Computed properties of ScCu4In3O8 (C2/m)

The starting structure is that of CuInO2 (R-3m), with 1/4 of the In replaced by Sc in one ordered arrangement.

We optimised the atoms and lattice with plane-wave PBE in GPAW, keeping the symmetry. For comparison we relaxed it with the machine-learned potential MACE-MPA-0.

Computing times, on virtual CPUs of a shared server
Method | k-points | One run
PBE (GPAW) | 7×7×2 | 7.4 min on 8 CPUs
MACE-MPA-0 | n/a | 1.2 s on 1 CPU
One run is the wall time to compute the 16-atom cell from scratch, at fixed geometry with those k-points, plus any analysis of its bands, orbitals and charges, which differs between methods.

The crystal is monoclinic (C2/m). Its primitive cell in POSCAR format:
ScCu4In3O8
1.0
-1.6587 -5.9121 0.0052
1.6587 -5.9121 0.0052
0 1.9064 11.3669
O Sc Cu In
8 1 4 3
Direct
0.4104 0.4104 0.6537
0.5921 0.5921 0.8546
0.9082 0.9082 0.4005
0.0918 0.0918 0.5995
0.4079 0.4079 0.1454
0.5896 0.5896 0.3463
0.9117 0.9117 0.9072
0.0883 0.0883 0.0928
0.5 0.5 0
0.7522 0.7522 0.8823
0.2511 0.2511 0.6259
0.7489 0.7489 0.3741
0.2478 0.2478 0.1177
0.0019 0.0019 0.7531
0.5 0.5 0.5
0.9981 0.9981 0.2469

Sc has 6 O at 2.14 to 2.15 Å; In has 6 O at 2.20 to 2.22 Å.

Property | PBE | MACE-MPA-0
Band gap (eV) | 0.64 | n/a
Formation energy (eV/atom) | −1.414 | −1.573
Volume per atom (Å³) | 13.94 | 14.07
Bulk modulus (GPa) | n/a | 113
Harmonic-mean electron mass (m_e) | 0.522 | n/a

In PBE the gap is indirect; the valence edge is mainly Cu d; the conduction edge is mainly Cu d and In s.

At 0 K, MACE-MPA-0 finds no imaginary vibration in a supercell of 64 atoms.